Computed properties of MgCdZr2Zn2 (Imma)

This crystal was modelled from MgHfZn (P4/nmm) by replacing Hf by Zr, then replacing 50% of the Mg by Cd in an ordered pattern.

How was it computed?
We optimised the atoms and lattice with plane-wave r2SCAN, keeping the symmetry. For comparison we relaxed it with the hybrid HSE06, PBEsol and the machine-learned potential SevenNet-l3i5.

Computing times, on virtual CPUs of a shared AMD EPYC server
Method | k-points | One run
r2SCAN | 7×7×7 | 2.2 min on 1 CPU
PBEsol | 7×7×7 | 86 s on 1 CPU
r2SCAN+SOC | 7×7×7 | 88 s on 4 CPUs
HSE06 | 7×7×7 | 54 s on 16 CPUs
HSEsol | 7×7×7 | 50 s on 16 CPUs
SevenNet-l3i5 | n/a | under 1 s on 1 CPU
One run is the wall time to compute the 12-atom cell from scratch, at fixed geometry with those k-points, plus any analysis of its bands, orbitals and charges, which differs between methods.

HSE06 tends to make a metal's bands too wide and its moments too large, so a GGA is often nearer to measurement. The density of states is a broadened average over interpolated bands, and can be 20% or more from the value at the Fermi level itself.

Where are the atoms?
data_MgCdZr2Zn2
_symmetry_space_group_name_H-M 'Imma'
_symmetry_Int_Tables_number 74
_cell_length_a 4.381
_cell_length_b 4.404
_cell_length_c 24.04
_cell_angle_alpha 90
_cell_angle_beta 90
_cell_angle_gamma 90
loop_
_atom_site_label
_atom_site_fract_x
_atom_site_fract_y
_atom_site_fract_z
Cd1 0 0.25 0.5446
Mg1 0 0.25 0.0464
Zn1 0 0.75 0.1192
Zn2 0 0.25 0.3793
Zr1 0 0.25 0.7006
Zr2 0 0.25 0.201

What does the calculation predict?
Property | r2SCAN | HSE06 | PBEsol | SevenNet-l3i5
Formation energy (eV/atom) | −0.144 | −0.135 | −0.145 | −0.126
Volume per atom (Å³) | 19.33 | 19.66 | 18.82 | 19.98
Bulk modulus (GPa) | n/a | n/a | 80 | 64
Density of states within 0.4 eV of E_F (states/eV per atom) | 0.51 | 0.44 | 0.53 | n/a
Shear modulus (GPa) | n/a | n/a | 40 | 12
Debye temperature from elasticity (K) | n/a | n/a | 306 | 171

It has no band gap in r2SCAN, and the states at the Fermi level are mainly Zr d. It has none in HSE06 or HSEsol either.

What is known of its stability?
At 0 K, r2SCAN finds no imaginary vibration at the zone centre. Its r2SCAN energy of mixing from MgZrZn and CdZrZn in the P4/nmm structure is −22 meV/atom.